Ag5Pd3 (Amm2)

This crystal was modelled from Ag5Cu3 (Amm2) by replacing Cu by Pd.

We optimised the atoms and lattice with plane-wave r2SCAN in VASP, keeping the symmetry. For comparison we relaxed it with PBEsol (Quantum ESPRESSO) and the machine-learned potential PET-OMat-S.

Computing times, on virtual CPUs of a shared Intel Xeon server
Method | k-points | One run
r2SCAN (VASP) | 12×7×7 | not given
PBEsol (Quantum ESPRESSO) | 12×7×7 | 4 min on 16 CPUs
PET-OMat-S | n/a | under 1 s on 1 CPU
One run is the wall time to compute the 8-atom cell from scratch, at fixed geometry with those k-points, plus any analysis of its bands, orbitals and charges, which differs between methods.

The density of states is a broadened average over interpolated bands, and can be 20% or more from the value at the Fermi level itself.

The crystal is orthorhombic (Amm2). Its primitive cell in POSCAR format:
Ag5Pd3
1.0
0 2.842 0
2.8423 0 -8.0901
-2.8423 0 -8.0901
Pd Ag
3 5
Direct
0 0.0066 0.0066
0.5 0.1313 0.6395
0.5 0.6395 0.1313
0 0.7609 0.7609
0 0.5054 0.5054
0 0.2639 0.2639
0.5 0.3795 0.8847
0.5 0.8847 0.3795

Formation energy (eV/atom): r2SCAN gives −0.059, PBEsol gives −0.043, PET-OMat-S gives −0.060
Volume per atom (Å³): r2SCAN gives 16.34, PBEsol gives 15.80, PET-OMat-S gives 16.76
Bulk modulus (GPa): PET-OMat-S gives 111
Density of states at E_F (states/eV per atom): r2SCAN gives 0.37, PBEsol gives 0.42

It has no band gap in r2SCAN, and the states at the Fermi level are mainly Pd d.

At 0 K, PET-OMat-S finds no imaginary vibration in a supercell of 32 atoms.